Relaxed structures: Sr3IrN3

In Sr3IrN3, one N atom in 12 was replaced by C or O. All runs used one cell of 28 atoms, in which the atoms and the lattice relaxed.

Sr3IrN3 (P63/m), relaxed in r2SCAN+D3(BJ):
{"group": "P6_3/m", "cell": {"a": 7.645, "c": 5.273}, "sites": [["Ir", "2d", "1/3", "2/3", 0.75], ["N", "6h", 0.1046, 0.405, 0.75], ["Sr", "6h", 0.0975, 0.3632, 0.25]]}

Sr3IrN3 (P63/m), relaxed in HSE06:
{"group": "P6_3/m", "cell": {"a": 7.621, "c": 5.327}, "sites": [["Ir", "2c", "1/3", "2/3", 0.25], ["N", "6h", 0.1127, 0.7175, 0.25], ["Sr", "6h", 0.1052, 0.737, 0.75]]}

Sr3IrN3 (P63/m), relaxed in HISS:
{"group": "P6_3/m", "cell": {"a": 7.607, "c": 5.304}, "sites": [["Ir", "2c", "1/3", "2/3", 0.25], ["N", "6h", 0.1132, 0.7174, 0.25], ["Sr", "6h", 0.1057, 0.7377, 0.75]]}

C substituting for N in Sr3IrN3 (P63/m), 1 in 12, relaxed in r2SCAN:
28
Lattice="7.7007 0.0046 0 -3.8464 6.7011 0 0 0 10.6063" pbc="T T T"
Sr -1.477 6.08 1.24
N 4.979 0.731 1.329
N 1.965 2.018 1.324
Ir 3.843 2.241 1.332
Sr -0.668 2.456 1.315
N 4.591 3.986 1.313
Sr 2.087 4.939 1.324
Sr 5.368 0.627 3.977
Sr 1.78 1.876 3.977
N -0.71 2.696 3.977
Sr 4.494 4.163 3.977
Ir 0.004 4.477 3.977
N 1.917 4.632 3.977
C -1.034 5.918 3.977
N 4.979 0.731 6.626
N 1.965 2.018 6.631
Ir 3.843 2.241 6.623
Sr -0.668 2.456 6.64
N 4.591 3.986 6.641
Sr 2.087 4.939 6.631
Sr -1.477 6.08 6.715
Sr 5.292 0.643 9.281
Sr 1.763 1.815 9.281
N -0.751 2.734 9.281
Sr 4.488 4.245 9.281
Ir -0.009 4.474 9.281
N 1.868 4.676 9.281
N -1.148 6.001 9.281

C substituting for N in Sr3IrN3 (P63/m), 1 in 12, relaxed in PBEsol:
28
Lattice="7.6266 0.0047 0 -3.8092 6.6399 0 0 0 10.5091" pbc="T T T"
Sr -1.459 6.028 1.238
N 4.916 0.709 1.315
N 1.933 2.02 1.313
Ir 3.805 2.224 1.311
Sr -0.664 2.436 1.311
N 4.563 3.952 1.3
Sr 2.065 4.89 1.32
Sr 5.313 0.616 3.941
Sr 1.763 1.846 3.941
N -0.728 2.662 3.941
Sr 4.461 4.133 3.941
Ir 0.018 4.421 3.941
N 1.92 4.595 3.941
C -1.018 5.876 3.941
N 4.916 0.709 6.567
N 1.933 2.02 6.569
Ir 3.805 2.224 6.571
Sr -0.664 2.436 6.571
N 4.563 3.952 6.582
Sr 2.065 4.89 6.562
Sr -1.459 6.028 6.644
Sr 5.242 0.634 9.195
Sr 1.745 1.794 9.195
N -0.761 2.708 9.195
Sr 4.446 4.208 9.195
Ir -0.008 4.432 9.195
N 1.859 4.621 9.195
N -1.127 5.961 9.195

C substituting for N in Sr3IrN3 (P63/m), 1 in 12, relaxed in r2SCAN+D3(BJ):
28
Lattice="7.6609 0.0053 0 -3.8259 6.6659 0 0 0 10.5602" pbc="T T T"
Sr -1.471 6.045 1.237
N 4.957 0.721 1.324
N 1.947 2.009 1.319
Ir 3.824 2.23 1.326
Sr -0.66 2.442 1.31
N 4.571 3.972 1.308
Sr 2.075 4.917 1.318
Sr 5.343 0.626 3.96
Sr 1.773 1.859 3.96
N -0.71 2.677 3.96
Sr 4.469 4.141 3.96
Ir 0.005 4.454 3.96
N 1.914 4.614 3.96
C -1.033 5.892 3.96
N 4.957 0.721 6.597
N 1.947 2.009 6.601
Ir 3.824 2.23 6.595
Sr -0.66 2.442 6.61
N 4.571 3.972 6.612
Sr 2.075 4.917 6.602
Sr -1.471 6.045 6.683
Sr 5.266 0.644 9.24
Sr 1.757 1.801 9.24
N -0.749 2.712 9.24
Sr 4.461 4.224 9.24
Ir -0.009 4.451 9.24
N 1.865 4.653 9.24
N -1.146 5.976 9.24

C substituting for N in Sr3IrN3 (P63/m), 1 in 12, relaxed in HSE06:
28
Lattice="7.6673 0.0074 0 -3.8273 6.6576 0 0 0 10.6482" pbc="T T T"
Sr -1.466 6.007 1.224
N 5.041 0.745 1.339
N 1.956 1.919 1.337
Sr -0.629 2.429 1.296
N 4.516 4.005 1.327
Sr 2.064 4.929 1.308
Ir 3.837 2.222 1.359
Sr 5.32 0.669 3.993
Sr 1.802 1.898 3.993
N -0.665 2.692 3.993
Sr 4.443 4.111 3.993
Ir -0.019 4.477 3.993
N 1.883 4.637 3.993
C -1.073 5.875 3.993
N 5.041 0.745 6.647
N 1.956 1.919 6.649
Ir 3.837 2.222 6.627
Sr -0.629 2.429 6.69
N 4.516 4.005 6.659
Sr 2.064 4.929 6.678
Sr -1.466 6.007 6.763
Sr 5.247 0.676 9.317
Sr 1.792 1.814 9.317
N -0.696 2.673 9.317
Sr 4.448 4.185 9.317
Ir -0.017 4.45 9.317
N 1.868 4.698 9.317
N -1.21 5.944 9.317

O substituting for N in Sr3IrN3 (P63/m), 1 in 12, relaxed in r2SCAN (doubtful):
28
Lattice="7.6788 -0.033 0 -3.8679 6.6687 0 0 0 10.5588" pbc="T T T"
N 4.937 0.667 1.347
N 1.959 1.982 1.322
Ir 3.834 2.21 1.343
Sr -0.653 2.411 1.297
N 4.597 3.94 1.333
Sr 2.071 4.889 1.3
Sr -1.418 5.998 1.353
Sr 5.269 0.629 3.96
Sr 1.744 1.792 3.96
N -0.737 2.713 3.96
Sr 4.459 4.229 3.96
Ir -0.036 4.442 3.96
N 1.828 4.546 3.96
O -1.235 6.05 3.96
N 4.937 0.667 6.572
N 1.959 1.982 6.597
Ir 3.834 2.21 6.576
Sr -0.653 2.411 6.622
N 4.597 3.94 6.586
Sr 2.071 4.889 6.619
Sr -1.418 5.998 6.566
Sr 5.223 0.626 9.239
Sr 1.757 1.732 9.239
N -0.777 2.689 9.239
Sr 4.484 4.223 9.239
Ir -0.009 4.418 9.239
N 1.868 4.665 9.239
N -1.138 5.952 9.239

O substituting for N in Sr3IrN3 (P63/m), 1 in 12, relaxed in PBEsol:
28
Lattice="7.6029 -0.0282 0 -3.8258 6.6013 0 0 0 10.4696" pbc="T T T"
N 4.885 0.647 1.336
N 1.931 1.976 1.31
Ir 3.799 2.19 1.329
Sr -0.647 2.391 1.286
N 4.571 3.906 1.318
Sr 2.056 4.84 1.29
Sr -1.395 5.937 1.344
Sr 5.215 0.622 3.926
Sr 1.726 1.781 3.926
N -0.753 2.681 3.926
Sr 4.43 4.179 3.926
Ir -0.031 4.401 3.926
N 1.83 4.497 3.926
O -1.233 6 3.926
N 4.885 0.647 6.516
N 1.931 1.976 6.542
Ir 3.799 2.19 6.523
N 4.571 3.906 6.534
Sr -1.395 5.937 6.508
Sr -0.647 2.391 6.566
Sr 2.056 4.84 6.562
Sr 5.172 0.623 9.161
Sr 1.738 1.718 9.161
N -0.793 2.667 9.161
Sr 4.444 4.186 9.161
Ir -0.008 4.378 9.161
N 1.861 4.603 9.161
N -1.118 5.913 9.161

O substituting for N in Sr3IrN3 (P63/m), 1 in 12, relaxed in r2SCAN+D3(BJ):
28
Lattice="7.6385 -0.0332 0 -3.848 6.6344 0 0 0 10.514" pbc="T T T"
N 4.915 0.657 1.341
N 1.941 1.971 1.316
Ir 3.814 2.198 1.334
Sr -0.646 2.398 1.293
N 4.575 3.926 1.327
Sr 2.058 4.865 1.297
Sr -1.412 5.965 1.347
Sr 5.244 0.628 3.943
Sr 1.737 1.782 3.943
N -0.737 2.691 3.943
Sr 4.437 4.21 3.943
Ir -0.038 4.42 3.943
N 1.826 4.524 3.943
O -1.238 6.024 3.943
N 4.915 0.657 6.545
Sr -1.412 5.965 6.538
N 1.941 1.971 6.569
Ir 3.814 2.198 6.551
Sr -0.646 2.398 6.593
N 4.575 3.926 6.558
Sr 2.058 4.865 6.589
Sr 5.198 0.626 9.2
Sr 1.749 1.721 9.2
N -0.776 2.669 9.2
Sr 4.457 4.199 9.2
Ir -0.009 4.396 9.2
N 1.866 4.638 9.2
N -1.138 5.927 9.2

O substituting for N in Sr3IrN3 (P63/m), 1 in 12, relaxed in HSE06:
28
Lattice="7.6489 -0.0431 0 -3.8618 6.6319 0 0 0 10.598" pbc="T T T"
N 1.939 1.902 1.327
Sr -0.625 2.404 1.293
N 4.505 3.968 1.34
Sr 2.025 4.864 1.297
Sr -1.427 5.939 1.347
N 4.988 0.686 1.352
Ir 3.816 2.191 1.362
Sr 5.24 0.658 3.974
Sr 1.768 1.791 3.974
N -0.676 2.664 3.974
Sr 4.394 4.175 3.974
Ir -0.059 4.415 3.974
N 1.799 4.547 3.974
O -1.277 5.978 3.974
N 4.988 0.686 6.597
N 1.939 1.902 6.622
Ir 3.816 2.191 6.587
N 4.505 3.968 6.609
Sr -1.427 5.939 6.601
Sr -0.625 2.404 6.656
Sr 2.025 4.864 6.651
Sr 5.202 0.649 9.273
Sr 1.787 1.72 9.273
N -0.69 2.608 9.273
Sr 4.434 4.161 9.273
Ir -0.011 4.392 9.273
N 1.869 4.701 9.273
N -1.203 5.876 9.273
